Orthorhombic OsCl2I2 from first principles

The starting structure is that of OsCl4 (Cmmm), with half of the Cl replaced by I in one ordered arrangement.

VASP relaxed the cell in PBE+D3(BJ), with PBE PAW potentials (Cl, I, Os), a 520 eV cutoff, Gaussian smearing of 0.1 eV.

Computing times, on virtual CPUs of a shared server
Method | k-points | One run
PBE+D3(BJ) (VASP) | 6×6×9 | 2.3 min on 2 CPUs
rSCAN (VASP) | 6×6×9 | 4.5 min on 1 CPU
One run is the wall time to compute the 5-atom cell from scratch, at fixed geometry with those k-points, plus any analysis of its bands, orbitals and charges, which differs between methods.

The density of states is a broadened average over interpolated bands, and can be 20% or more from the value at the Fermi level itself. The formation energy's elemental references include the I2 molecule.

Property | PBE+D3(BJ)
Formation energy (eV/atom) | −0.393
Volume per atom (Å³) | 25.77
Density of states at E_F (states/eV per atom) | 0.87

It has no band gap in PBE+D3(BJ), and the states at the Fermi level are mainly Os d.

data_OsCl2I2
_symmetry_space_group_name_H-M 'Cmmm'
_symmetry_Int_Tables_number 65
_cell_length_a 7.823
_cell_length_b 8.303
_cell_length_c 3.967
_cell_angle_alpha 90
_cell_angle_beta 90
_cell_angle_gamma 90
loop_
_atom_site_label
_atom_site_fract_x
_atom_site_fract_y
_atom_site_fract_z
Cl1 0.2966 0 0
I1 0 0.2152 0.5
Os1 0 0 0